Relaxed structures: Ti3CN2

One point defect at a time was put into Ti3CN2: C vacancy; N vacancy; Ti vacancy (next to 6 N). The perfect cell has 24 atoms. Its lattice was held, and the atoms relaxed.

Ti3CN2 (P-3m1), relaxed in r2SCAN+D3(BJ):
{"group": "P-3m1", "cell": {"a": 3.002, "c": 7.356}, "sites": [["C", "1a", 0, 0, 0], ["N", "2d", "1/3", "2/3", 0.3373], ["Ti", "1b", 0, 0, 0.5], ["Ti", "2d", "1/3", "2/3", 0.8347]]}

A neutral C vacancy in Ti3CN2 (P-3m1), 24-atom cell, relaxed in r2SCAN:
{"group": "P-3m1", "cell": {"a": 6.032, "c": 7.385}, "sites": [["C", "3e", 0, 0.5, 0], ["N", "2d", "1/3", "2/3", 0.3335], ["N", "6i", 0.1659, 0.3317, 0.6632], ["Ti", "1b", 0, 0, 0.5], ["Ti", "2d", "1/3", "2/3", 0.8391], ["Ti", "3f", 0, 0.5, 0.5], ["Ti", "6i", 0.1717, 0.3435, 0.1724]]}

A neutral C vacancy in Ti3CN2 (P-3m1), 24-atom cell, relaxed in r2SCAN+D3(BJ):
{"group": "P-3m1", "cell": {"a": 6.004, "c": 7.356}, "sites": [["C", "3e", 0, 0.5, 0], ["N", "2d", "1/3", "2/3", 0.3334], ["N", "6i", 0.1659, 0.3318, 0.6633], ["Ti", "1b", 0, 0, 0.5], ["Ti", "2d", "1/3", "2/3", 0.8388], ["Ti", "3f", 0, 0.5, 0.5], ["Ti", "6i", 0.1715, 0.3429, 0.1721]]}

A neutral N vacancy in Ti3CN2 (P-3m1), 24-atom cell, relaxed in r2SCAN:
{"group": "P3m1", "cell": {"a": 6.032, "c": 7.385}, "sites": [["C", "1b", "1/3", "2/3", 0.9984], ["C", "3d", 0.3316, 0.1658, 0.9989], ["N", "1c", "2/3", "1/3", 0.3373], ["N", "3d", 0.0007, 0.5003, 0.6629], ["N", "3d", 0.1658, 0.3316, 0.3393], ["Ti", "1a", 0, 0, 0.1595], ["Ti", "1b", "1/3", "2/3", 0.5055], ["Ti", "1c", "2/3", "1/3", 0.8333], ["Ti", "3d", 0.1718, 0.3436, 0.8382], ["Ti", "3d", 0.344, 0.172, 0.4948], ["Ti", "3d", 0.5004, 0.0009, 0.167]]}

A neutral N vacancy in Ti3CN2 (P-3m1), 24-atom cell, relaxed in r2SCAN+D3(BJ):
{"group": "P3m1", "cell": {"a": 6.004, "c": 7.356}, "sites": [["C", "1b", "1/3", "2/3", 0.9982], ["C", "3d", 0.3317, 0.1658, 0.999], ["N", "1c", "2/3", "1/3", 0.3375], ["N", "3d", 0.0007, 0.5003, 0.6629], ["N", "3d", 0.1658, 0.3316, 0.3391], ["Ti", "1a", 0, 0, 0.1598], ["Ti", "1b", "1/3", "2/3", 0.5052], ["Ti", "1c", "2/3", "1/3", 0.8333], ["Ti", "3d", 0.1715, 0.3431, 0.8377], ["Ti", "3d", 0.3434, 0.1717, 0.4953], ["Ti", "3d", 0.5004, 0.0008, 0.167]]}

A neutral Ti vacancy (next to 6 N) in Ti3CN2 (P-3m1), 24-atom cell, relaxed in r2SCAN:
{"group": "P-3m1", "cell": {"a": 6.032, "c": 7.385}, "sites": [["C", "1a", 0, 0, 0], ["C", "3e", 0, 0.5, 0], ["N", "2d", "1/3", "2/3", 0.3401], ["N", "6i", 0.1737, 0.3473, 0.6688], ["Ti", "2d", "1/3", "2/3", 0.8387], ["Ti", "3f", 0, 0.5, 0.5], ["Ti", "6i", 0.1634, 0.3268, 0.1723]]}

A neutral Ti vacancy (next to 6 N) in Ti3CN2 (P-3m1), 24-atom cell, relaxed in r2SCAN+D3(BJ):
{"group": "P-3m1", "cell": {"a": 6.004, "c": 7.356}, "sites": [["C", "1a", 0, 0, 0], ["C", "3e", 0, 0.5, 0], ["N", "2d", "1/3", "2/3", 0.3399], ["N", "6i", 0.1733, 0.3466, 0.6685], ["Ti", "2d", "1/3", "2/3", 0.8387], ["Ti", "3f", 0, 0.5, 0.5], ["Ti", "6i", 0.1634, 0.3268, 0.1725]]}
